Relaxed structures: Hf2Ti3N5

In Hf2Ti3N5, every Ti atom was replaced by Zr, Mo or W. Each began in the structure of Hf2Ti3N5, and the atoms and the lattice relaxed within its symmetry.

Hf2Ti3N5 (I4/mmm), relaxed in PBEsol (Quantum ESPRESSO):
{"group": "I4/mmm", "cell": {"a": 3.074, "c": 21.723}, "sites": [["Hf", "4e", 0, 0, 0.3991], ["N", "2b", 0, 0, 0.5], ["N", "4e", 0, 0, 0.1012], ["N", "4e", 0, 0, 0.2983], ["Ti", "2a", 0, 0, 0], ["Ti", "4e", 0, 0, 0.2041]]}

Hf2Ti3N5 (I4/mmm), relaxed in PBE (VASP):
{"group": "I4/mmm", "cell": {"a": 3.102, "c": 21.951}, "sites": [["Hf", "4e", 0, 0, 0.3992], ["N", "2b", 0, 0, 0.5], ["N", "4e", 0, 0, 0.1013], ["N", "4e", 0, 0, 0.2986], ["Ti", "2a", 0, 0, 0], ["Ti", "4e", 0, 0, 0.2045]]}

Hf2Ti3N5 (I4/mmm), relaxed in rSCAN (VASP):
{"group": "I4/mmm", "cell": {"a": 3.086, "c": 21.855}, "sites": [["Hf", "4e", 0, 0, 0.3993], ["N", "2b", 0, 0, 0.5], ["N", "4e", 0, 0, 0.1013], ["N", "4e", 0, 0, 0.2989], ["Ti", "2a", 0, 0, 0], ["Ti", "4e", 0, 0, 0.2045]]}

Hf2Ti3N5 (I4/mmm), relaxed in LDA (SIESTA):
{"group": "I4/mmm", "cell": {"a": 3.053, "c": 21.572}, "sites": [["Hf", "4e", 0, 0, 0.3991], ["N", "2b", 0, 0, 0.5], ["N", "4e", 0, 0, 0.1012], ["N", "4e", 0, 0, 0.2983], ["Ti", "2a", 0, 0, 0], ["Ti", "4e", 0, 0, 0.2038]]}

Hf2Zr3N5 (I4/mmm), relaxed in PBEsol (Quantum ESPRESSO):
{"group": "I4/mmm", "cell": {"a": 3.203, "c": 22.655}, "sites": [["Hf", "4e", 0, 0, 0.4004], ["N", "2b", 0, 0, 0.5], ["N", "4e", 0, 0, 0.1004], ["N", "4e", 0, 0, 0.302], ["Zr", "2a", 0, 0, 0], ["Zr", "4e", 0, 0, 0.201]]}

Hf2Zr3N5 (I4/mmm), relaxed in PBE (VASP):
{"group": "I4/mmm", "cell": {"a": 3.232, "c": 22.869}, "sites": [["Hf", "4e", 0, 0, 0.4005], ["N", "2b", 0, 0, 0.5], ["N", "4e", 0, 0, 0.1005], ["N", "4e", 0, 0, 0.3024], ["Zr", "2a", 0, 0, 0], ["Zr", "4e", 0, 0, 0.2011]]}

Hf2Zr3N5 (I4/mmm), relaxed in LDA (SIESTA):
{"group": "I4/mmm", "cell": {"a": 3.186, "c": 22.538}, "sites": [["Hf", "4e", 0, 0, 0.4005], ["N", "2b", 0, 0, 0.5], ["N", "4e", 0, 0, 0.1004], ["N", "4e", 0, 0, 0.3021], ["Zr", "2a", 0, 0, 0], ["Zr", "4e", 0, 0, 0.2008]]}

Hf2Mo3N5 (I4/mmm), unstable to distortion according to a learned potential, relaxed in PBE (VASP):
{"group": "I4/mmm", "cell": {"a": 3.115, "c": 22.408}, "sites": [["Hf", "4e", 0, 0, 0.4035], ["Mo", "2a", 0, 0, 0], ["Mo", "4e", 0, 0, 0.2095], ["N", "2b", 0, 0, 0.5], ["N", "4e", 0, 0, 0.1038], ["N", "4e", 0, 0, 0.3035]]}

Hf2Mo3N5 (I4/mmm), unstable to distortion according to a learned potential, relaxed in LDA (SIESTA):
{"group": "I4/mmm", "cell": {"a": 3.073, "c": 22.02}, "sites": [["Hf", "4e", 0, 0, 0.4033], ["Mo", "2a", 0, 0, 0], ["Mo", "4e", 0, 0, 0.2086], ["N", "2b", 0, 0, 0.5], ["N", "4e", 0, 0, 0.104], ["N", "4e", 0, 0, 0.3032]]}

Hf2W3N5 (I4/mmm), unstable to distortion according to a learned potential, relaxed in PBE (VASP):
{"group": "I4/mmm", "cell": {"a": 3.121, "c": 22.417}, "sites": [["Hf", "4e", 0, 0, 0.4043], ["N", "2b", 0, 0, 0.5], ["N", "4e", 0, 0, 0.1046], ["N", "4e", 0, 0, 0.3046], ["W", "2a", 0, 0, 0], ["W", "4e", 0, 0, 0.2093]]}

Hf2W3N5 (I4/mmm), unstable to distortion according to a learned potential, relaxed in rSCAN (VASP):
{"group": "I4/mmm", "cell": {"a": 3.093, "c": 22.352}, "sites": [["Hf", "4e", 0, 0, 0.4049], ["N", "2b", 0, 0, 0.5], ["N", "4e", 0, 0, 0.1047], ["N", "4e", 0, 0, 0.3055], ["W", "2a", 0, 0, 0], ["W", "4e", 0, 0, 0.2097]]}

Hf2W3N5 (I4/mmm), unstable to distortion according to a learned potential, relaxed in LDA (SIESTA):
{"group": "I4/mmm", "cell": {"a": 3.076, "c": 22.015}, "sites": [["Hf", "4e", 0, 0, 0.404], ["N", "2b", 0, 0, 0.5], ["N", "4e", 0, 0, 0.1048], ["N", "4e", 0, 0, 0.3042], ["W", "2a", 0, 0, 0], ["W", "4e", 0, 0, 0.2084]]}

Hf2Zr3N5 (I4/mmm), held on the lattice of Hf2Ti3N5, relaxed in PBEsol (Quantum ESPRESSO):
{"group": "I4/mmm", "cell": {"a": 3.074, "c": 21.724}, "sites": [["Hf", "4e", 0, 0, 0.4004], ["N", "2b", 0, 0, 0.5], ["N", "4e", 0, 0, 0.1005], ["N", "4e", 0, 0, 0.3017], ["Zr", "2a", 0, 0, 0], ["Zr", "4e", 0, 0, 0.2009]]}

Hf2Zr3N5 (I4/mmm), held on the lattice of Hf2Ti3N5, relaxed in PBE (VASP):
{"group": "I4/mmm", "cell": {"a": 3.102, "c": 21.952}, "sites": [["Hf", "4e", 0, 0, 0.4005], ["N", "2b", 0, 0, 0.5], ["N", "4e", 0, 0, 0.1005], ["N", "4e", 0, 0, 0.302], ["Zr", "2a", 0, 0, 0], ["Zr", "4e", 0, 0, 0.201]]}

Hf2Zr3N5 (I4/mmm), held on the lattice of Hf2Ti3N5, relaxed in LDA (SIESTA):
{"group": "I4/mmm", "cell": {"a": 3.053, "c": 21.566}, "sites": [["Hf", "4e", 0, 0, 0.4005], ["N", "2b", 0, 0, 0.5], ["N", "4e", 0, 0, 0.1004], ["N", "4e", 0, 0, 0.3018], ["Zr", "2a", 0, 0, 0], ["Zr", "4e", 0, 0, 0.2007]]}
